Relaxed structures: CdCl2

Sheets with different numbers of (0001) layers were taken from layered CdCl2, stacked as in the bulk. Each sheet stands free in vacuum, and its atoms and in-plane lattice relaxed.

CdCl2 (R-3m), relaxed in r2SCAN+D3(BJ) (VASP):
{"group": "R-3m", "cell": {"a": 3.842, "c": 17.376}, "sites": [["Cd", "3a", 0, 0, 0], ["Cl", "6c", 0, 0, 0.2507]]}

CdCl2 (R-3m), relaxed in rev-vdW-DF2 (Quantum ESPRESSO):
{"group": "R-3m", "cell": {"a": 3.852, "c": 17.541}, "sites": [["Cd", "3a", 0, 0, 0], ["Cl", "6c", 0, 0, 0.2509]]}

CdCl2 (R-3m), relaxed in LDA (GPAW):
{"group": "R-3m", "cell": {"a": 3.763, "c": 16.939}, "sites": [["Cd", "3a", 0, 0, 0], ["Cl", "6c", 0, 0, 0.2498]]}

CdCl2 (R-3m), relaxed in r2SCAN+rVV10 (VASP):
{"group": "R-3m", "cell": {"a": 3.837, "c": 17.332}, "sites": [["Cd", "3a", 0, 0, 0], ["Cl", "6c", 0, 0, 0.2503]]}

A sheet of CdCl2 (R-3m), 1 layer, relaxed in r2SCAN+D3(BJ) (VASP):
3
Lattice="3.8278 0 0 -1.9139 3.315 0 0 0 15.8968" pbc="T T F"
Cl 0 2.21 6.495
Cd 0 0 7.948
Cl 1.914 1.105 9.402

A sheet of CdCl2 (R-3m), 1 layer, relaxed in rev-vdW-DF2 (Quantum ESPRESSO):
3
Lattice="3.8429 0 0 -1.9214 3.328 0 0 0 15.8968" pbc="T T F"
Cl 0 2.219 6.495
Cd 0 0 7.948
Cl 1.921 1.109 9.402

A sheet of CdCl2 (R-3m), 1 layer, relaxed in LDA (GPAW):
3
Lattice="3.7463 0 0 -1.8731 3.2444 0 0 0 15.8968" pbc="T T F"
Cl 0 2.163 6.523
Cd 0 0 7.948
Cl 1.873 1.081 9.374

A sheet of CdCl2 (R-3m), 1 layer, relaxed in r2SCAN+rVV10 (VASP):
3
Lattice="3.8202 0 0 -1.9101 3.3084 0 0 0 15.8968" pbc="T T F"
Cl 0 2.206 6.493
Cd 0 0 7.948
Cl 1.91 1.103 9.404

A sheet of CdCl2 (R-3m), 2 layers, relaxed in r2SCAN+D3(BJ) (VASP):
6
Lattice="3.8315 0 0 -1.9158 3.3182 0 0 0 21.6985" pbc="T T F"
Cl 0 2.212 6.46
Cd 0 0 7.911
Cl 1.916 1.106 9.355
Cl 0 0 12.343
Cd 1.916 1.106 13.788
Cl 0 2.212 15.239

A sheet of CdCl2 (R-3m), 2 layers, relaxed in rev-vdW-DF2 (Quantum ESPRESSO):
6
Lattice="3.847 0 0 -1.9235 3.3316 0 0 0 21.6985" pbc="T T F"
Cl 0 2.221 6.458
Cd 0 0 7.91
Cl 1.924 1.111 9.359
Cl 0 0 12.34
Cd 1.924 1.111 13.789
Cl 0 2.221 15.241

A sheet of CdCl2 (R-3m), 2 layers, relaxed in LDA (GPAW):
6
Lattice="3.7529 0 0 -1.8764 3.2501 0 0 0 21.6985" pbc="T T F"
Cl 0 2.167 6.581
Cd 0 0 8.004
Cl 1.876 1.083 9.426
Cl 0 0 12.273
Cd 1.876 1.083 13.695
Cl 0 2.167 15.117

A sheet of CdCl2 (R-3m), 2 layers, relaxed in r2SCAN+rVV10 (VASP):
6
Lattice="3.8247 0 0 -1.9124 3.3123 0 0 0 21.6985" pbc="T T F"
Cl 0 2.208 6.46
Cd 0 0 7.913
Cl 1.912 1.104 9.362
Cl 0 0 12.337
Cd 1.912 1.104 13.785
Cl 0 2.208 15.238

A sheet of CdCl2 (R-3m), 3 layers, relaxed in r2SCAN+D3(BJ) (VASP):
9
Lattice="3.8344 0 0 -1.9172 3.3207 0 0 0 27.5002" pbc="T T F"
Cl 0 2.214 6.454
Cd 0 0 7.904
Cl 1.917 1.107 9.346
Cl 0 0 12.309
Cd 1.917 1.107 13.75
Cl 0 2.214 15.192
Cl 1.917 1.107 18.154
Cd 0 2.214 19.596
Cl 0 0 21.046

A sheet of CdCl2 (R-3m), 3 layers, relaxed in rev-vdW-DF2 (Quantum ESPRESSO):
9
Lattice="3.8491 0 0 -1.9246 3.3334 0 0 0 27.5002" pbc="T T F"
Cl 0 2.222 6.449
Cd 0 0 7.9
Cl 1.925 1.111 9.345
Cl 0 0 12.304
Cd 1.925 1.111 13.75
Cl 0 2.222 15.197
Cl 1.925 1.111 18.155
Cd 0 2.222 19.601
Cl 0 0 21.051

A sheet of CdCl2 (R-3m), 3 layers, relaxed in LDA (GPAW):
9
Lattice="3.7521 0 0 -1.876 3.2494 0 0 0 27.5002" pbc="T T F"
Cl 0 2.166 6.607
Cd 0 0 8.03
Cl 1.876 1.083 9.452
Cl 0 0 12.327
Cd 1.876 1.083 13.75
Cl 0 2.166 15.173
Cl 1.876 1.083 18.048
Cd 0 2.166 19.47
Cl 0 0 20.893

A sheet of CdCl2 (R-3m), 3 layers, relaxed in r2SCAN+rVV10 (VASP):
9
Lattice="3.8267 0 0 -1.9133 3.314 0 0 0 27.5002" pbc="T T F"
Cl 0 2.209 6.442
Cd 0 0 7.894
Cl 1.913 1.105 9.341
Cl 0 0 12.303
Cd 1.913 1.105 13.75
Cl 0 2.209 15.198
Cl 1.913 1.105 18.159
Cd 0 2.209 19.606
Cl 0 0 21.058
